Relaxed structures: RuCoGaSi

One point defect at a time was put into RuCoGaSi: Ga-on-Si antisite; Ga-on-Co antisite. The perfect cell has 32 atoms. Its lattice was held, and the atoms relaxed.

RuCoGaSi (F-43m), relaxed in r2SCAN:
{"group": "F-43m", "cell": {"a": 5.766}, "sites": [["Co", "4a", 0, 0, 0], ["Ga", "4d", 0.25, 0.25, 0.75], ["Ru", "4b", 0, 0, 0.5], ["Si", "4c", 0.25, 0.25, 0.25]]}

RuCoGaSi (F-43m), relaxed in PBEsol:
{"group": "F-43m", "cell": {"a": 5.763}, "sites": [["Co", "4a", 0, 0, 0], ["Ga", "4d", 0.25, 0.25, 0.75], ["Ru", "4b", 0, 0, 0.5], ["Si", "4c", 0.25, 0.25, 0.25]]}

A neutral Ga-on-Si antisite in RuCoGaSi (F-43m), 32-atom cell, relaxed in r2SCAN:
{"group": "F-43m", "cell": {"a": 11.533}, "sites": [["Co", "16e", 0.1241, 0.1241, 0.6241], ["Co", "16e", 0.1274, 0.1274, 0.1274], ["Ga", "4a", 0, 0, 0], ["Ga", "4c", 0.25, 0.25, 0.25], ["Ga", "4d", 0.25, 0.25, 0.75], ["Ga", "24f", 0, 0, 0.2484], ["Ru", "16e", 0.1245, 0.1245, 0.3755], ["Ru", "16e", 0.1277, 0.1277, 0.8723], ["Si", "4b", 0, 0, 0.5], ["Si", "24g", 0.0006, 0.25, 0.25]]}

A neutral Ga-on-Si antisite in RuCoGaSi (F-43m), 32-atom cell, relaxed in PBEsol:
{"group": "F-43m", "cell": {"a": 11.526}, "sites": [["Co", "16e", 0.1241, 0.1241, 0.6241], ["Co", "16e", 0.1274, 0.1274, 0.1274], ["Ga", "4a", 0, 0, 0], ["Ga", "4c", 0.25, 0.25, 0.25], ["Ga", "4d", 0.25, 0.25, 0.75], ["Ga", "24f", 0, 0, 0.2483], ["Ru", "16e", 0.1245, 0.1245, 0.3755], ["Ru", "16e", 0.1277, 0.1277, 0.8723], ["Si", "4b", 0, 0, 0.5], ["Si", "24g", 0.0007, 0.25, 0.25]]}

A neutral Ga-on-Co antisite in RuCoGaSi (F-43m), 32-atom cell, relaxed in r2SCAN:
{"group": "F-43m", "cell": {"a": 11.533}, "sites": [["Co", "4b", 0, 0, 0.5], ["Co", "24g", 0.0006, 0.25, 0.75], ["Ga", "4a", 0, 0, 0], ["Ga", "16e", 0.1236, 0.1236, 0.6236], ["Ga", "16e", 0.1284, 0.1284, 0.1284], ["Ru", "4c", 0.25, 0.25, 0.25], ["Ru", "4d", 0.25, 0.25, 0.75], ["Ru", "24f", 0, 0, 0.2485], ["Si", "16e", 0.1236, 0.1236, 0.3764], ["Si", "16e", 0.1297, 0.1297, 0.8703]]}

A neutral Ga-on-Co antisite in RuCoGaSi (F-43m), 32-atom cell, relaxed in PBEsol:
{"group": "F-43m", "cell": {"a": 11.526}, "sites": [["Co", "4b", 0, 0, 0.5], ["Co", "24g", 0.0005, 0.25, 0.75], ["Ga", "4a", 0, 0, 0], ["Ga", "16e", 0.1235, 0.1235, 0.6235], ["Ga", "16e", 0.1284, 0.1284, 0.1284], ["Ru", "4c", 0.25, 0.25, 0.25], ["Ru", "4d", 0.25, 0.25, 0.75], ["Ru", "24f", 0, 0, 0.2484], ["Si", "16e", 0.1236, 0.1236, 0.3764], ["Si", "16e", 0.1299, 0.1299, 0.8701]]}
